Relaxed structures: NbMoS4

The amount of N in strained NbMoS4 was varied, by putting it in place of one S atom (next to 3 Nb) in cells of 24 and 6 atoms. In each cell the atoms and the lattice normal to the strained plane relaxed.

N substituting for S (next to 3 Nb) in NbMoS4 (P-6m2), under +3% of biaxial strain in the (0001) plane, 6.25% N, relaxed in PBE+D3(BJ):
{"group": "P3m1", "cell": {"a": 6.645, "c": 11.848}, "sites": [["Mo", "1a", 0, 0, 0.5018], ["Mo", "3d", 0.0001, 0.5, 0.5017], ["N", "1a", 0, 0, 0.0791], ["Nb", "1c", "2/3", "1/3", 0.0013], ["Nb", "3d", 0.1597, 0.3193, 0.0061], ["S", "1a", 0, 0, 0.8575], ["S", "1c", "2/3", "1/3", 0.3745], ["S", "1c", "2/3", "1/3", 0.6291], ["S", "3d", 0.0028, 0.5014, 0.8731], ["S", "3d", 0.1666, 0.3332, 0.3742], ["S", "3d", 0.1667, 0.3334, 0.629], ["S", "3d", 0.5007, 0.0015, 0.1347]]}

N substituting for S (next to 3 Nb) in NbMoS4 (P-6m2), under +3% of biaxial strain in the (0001) plane, 25% N, relaxed in PBE+D3(BJ):
6
Lattice="3.3226 0 0 -1.6613 2.8774 0 0 0 10.9505" pbc="T T T"
Nb 1.661 0.959 0.443
N 0 1.918 1.258
S 1.661 0.959 3.825
Mo 0 1.918 5.329
S 1.661 0.959 6.84
S 0 1.918 9.681
